Computed properties of Ba2ZrRuO6 (P4/mmm)

Ba2ZrRuO6 was modelled from Sr2ZrRuO6 (P4/mmm; itself made from SrRuO3 by substitution) by replacing Sr by Ba.

Method
Quantum ESPRESSO relaxed the cell in PBEsol, with GBRV 1.5 ultrasoft PBEsol pseudopotentials, cutoffs of 40 Ry for the orbitals and 320 Ry for the density, and Gaussian smearing of 0.1 eV. That geometry also served for LDA (VASP). A copy was also relaxed with the machine-learned potential MACE-MPA-0.

Computing times, on virtual CPUs of a shared server
Method | k-points | One run
PBEsol (Quantum ESPRESSO) | 5×5×8 | 1.9 min on 6 CPUs
LDA (VASP) | 5×5×8 | not given
MACE-MPA-0 | n/a | under 1 s on 1 CPU
One run is the wall time to compute the 10-atom cell from scratch, at fixed geometry with those k-points, plus any analysis of its bands, orbitals and charges, which differs between methods.

PBEsol often misses the gap of magnetic compounds like this one. The spins were started parallel, and another order may lie lower.

Structure
data_Ba2ZrRuO6
_symmetry_space_group_name_H-M 'P4/mmm'
_symmetry_Int_Tables_number 123
_cell_length_a 5.765
_cell_length_b 5.765
_cell_length_c 4.09
_cell_angle_alpha 90
_cell_angle_beta 90
_cell_angle_gamma 90
loop_
_atom_site_label
_atom_site_fract_x
_atom_site_fract_y
_atom_site_fract_z
O1 0.2444 0.2444 0
O2 0 0 0.5
O3 0.5 0.5 0.5
Ba1 0 0.5 0.5
Zr1 0.5 0.5 0
Ru1 0 0 0

Stability
At 0 K, MACE-MPA-0 finds no imaginary vibration in a supercell of 80 atoms.

Properties
Property | PBEsol | MACE-MPA-0 | LDA
Formation energy (eV/atom) | −2.634 | −2.635 | n/a
Spin moment per atom (μB) | 0.20 | n/a | 0.05
Volume per atom (Å³) | 13.59 | 14.48 | n/a
Bulk modulus (GPa) | n/a | 156 | n/a

It has no band gap in PBEsol, and the states at the Fermi level are mainly Ru d and O p. In VASP, PBEsol converged to another spin state.